Orthorhombic Nb3WSe8 from first principles

This crystal was modelled from WSe2 (P63/mmc) by replacing 75% of the W by Mo in an ordered pattern, then replacing Mo by Nb.

Structure relaxed by PBE+D3(BJ) in the program VASP.

Computing times, on virtual CPUs of a shared server
Method | k-points | One run
PBE+D3(BJ) (VASP) | 10×10×10 | 4.2 min on 16 CPUs
One run is the wall time to compute the 12-atom cell from scratch, at fixed geometry with those k-points, plus any analysis of its bands, orbitals and charges, which differs between methods.

The density of states is a broadened average over interpolated bands, and can be 20% or more from the value at the Fermi level itself. The orbitals' densities at the program's own Fermi level add up to more than the PBE+D3(BJ) density of states. Two such values in three are over 10% too low, and some by half.

Property | PBE+D3(BJ)
Formation energy (eV/atom) | −0.769
Volume per atom (Å³) | 20.84
Density of states within 0.4 eV of E_F (states/eV per atom) | 0.59

It has no band gap in PBE+D3(BJ), and the states at the Fermi level are mainly Nb d and Se p. The tight-binding model GFN1-xTB disagrees on the volume per atom, giving 18.94 Å³.

The crystal is orthorhombic (Imm2). Its primitive cell in extended XYZ format, in Å:
12
Lattice="-3.3845 0 0 0 5.8625 0 1.6923 -2.9313 -12.6022" pbc="T T T"
Se -1.692 4.906 -1.449
Se 0 1.934 -1.514
Se 0 3.907 -7.757
Se -1.692 0.976 -7.755
Se -1.692 -0.956 -4.852
Se 0 1.934 -4.787
Se 0 -1.955 -11.148
Se -1.692 0.976 -11.147
Nb 0 3.96 -3.151
Nb -1.692 -0.979 -9.452
Nb 0 1.953 -9.451
W -1.692 0.93 -3.151